Relaxed structures: Ba2Fe2OSe2F2

In Ba2Fe2OSe2F2, every Fe atom was replaced by Cr, Co or Zn. Each began in the structure of Ba2Fe2OSe2F2, and the atoms and the lattice relaxed within its symmetry.

Ba2Fe2OSe2F2 (I4/mmm), spin-polarized, relaxed in optB88-vdW (VASP):
{"group": "I4/mmm", "cell": {"a": 4.171, "c": 19.656}, "sites": [["Ba", "4e", 0, 0, 0.1691], ["F", "4d", 0, 0.5, 0.25], ["Fe", "4c", 0, 0.5, 0], ["O", "2a", 0, 0, 0], ["Se", "4e", 0, 0, 0.4106]]}

Ba2Fe2OSe2F2 (I4/mmm), spin-polarized, relaxed in LDA (SIESTA):
{"group": "I4/mmm", "cell": {"a": 4.082, "c": 19.151}, "sites": [["Ba", "4e", 0, 0, 0.1684], ["F", "4d", 0, 0.5, 0.25], ["Fe", "4c", 0, 0.5, 0], ["O", "2a", 0, 0, 0], ["Se", "4e", 0, 0, 0.4109]]}

Ba2Cr2OSe2F2 (I4/mmm), spin-polarized, not the ground state, relaxed in PBEsol (our DFT code):
{"group": "I4/mmm", "cell": {"a": 4.168, "c": 19.087}, "sites": [["Ba", "4e", 0, 0, 0.1681], ["Cr", "4c", 0, 0.5, 0], ["F", "4d", 0, 0.5, 0.25], ["O", "2a", 0, 0, 0], ["Se", "4e", 0, 0, 0.4111]]}

Ba2Cr2OSe2F2 (I4/mmm), spin-polarized, not the ground state, relaxed in HSE06 (our DFT code):
{"group": "I4/mmm", "cell": {"a": 4.213, "c": 19.99}, "sites": [["Ba", "4e", 0, 0, 0.1712], ["Cr", "4c", 0, 0.5, 0], ["F", "4d", 0, 0.5, 0.25], ["O", "2a", 0, 0, 0], ["Se", "4e", 0, 0, 0.4084]]}

Ba2Co2OSe2F2 (I4/mmm), spin-polarized, relaxed in PBEsol (our DFT code):
{"group": "I4/mmm", "cell": {"a": 4.073, "c": 19.232}, "sites": [["Ba", "4e", 0, 0, 0.1668], ["Co", "4c", 0, 0.5, 0], ["F", "4d", 0, 0.5, 0.25], ["O", "2a", 0, 0, 0], ["Se", "4e", 0, 0, 0.4141]]}

Ba2Co2OSe2F2 (I4/mmm), spin-polarized, relaxed in HSE06 (our DFT code):
{"group": "I4/mmm", "cell": {"a": 4.186, "c": 19.531}, "sites": [["Ba", "4e", 0, 0, 0.1688], ["Co", "4c", 0, 0.5, 0], ["F", "4d", 0, 0.5, 0.25], ["O", "2a", 0, 0, 0], ["Se", "4e", 0, 0, 0.4111]]}

Ba2Zn2OSe2F2 (I4/mmm), relaxed in PBEsol (our DFT code):
{"group": "I4/mmm", "cell": {"a": 4.179, "c": 19.252}, "sites": [["Ba", "4e", 0, 0, 0.1694], ["F", "4d", 0, 0.5, 0.25], ["O", "2a", 0, 0, 0], ["Se", "4e", 0, 0, 0.4086], ["Zn", "4c", 0, 0.5, 0]]}

Ba2Zn2OSe2F2 (I4/mmm), relaxed in optB88-vdW (VASP):
{"group": "I4/mmm", "cell": {"a": 4.244, "c": 19.396}, "sites": [["Ba", "4e", 0, 0, 0.1697], ["F", "4d", 0, 0.5, 0.25], ["O", "2a", 0, 0, 0], ["Se", "4e", 0, 0, 0.4073], ["Zn", "4c", 0, 0.5, 0]]}

Ba2Zn2OSe2F2 (I4/mmm), relaxed in HSE06 (our DFT code):
{"group": "I4/mmm", "cell": {"a": 4.204, "c": 19.735}, "sites": [["Ba", "4e", 0, 0, 0.17], ["F", "4d", 0, 0.5, 0.25], ["O", "2a", 0, 0, 0], ["Se", "4e", 0, 0, 0.4094], ["Zn", "4c", 0, 0.5, 0]]}

Ba2Zn2OSe2F2 (I4/mmm), relaxed in LDA (SIESTA):
{"group": "I4/mmm", "cell": {"a": 4.161, "c": 18.737}, "sites": [["Ba", "4e", 0, 0, 0.1688], ["F", "4d", 0, 0.5, 0.25], ["O", "2a", 0, 0, 0], ["Se", "4e", 0, 0, 0.4072], ["Zn", "4c", 0, 0.5, 0]]}
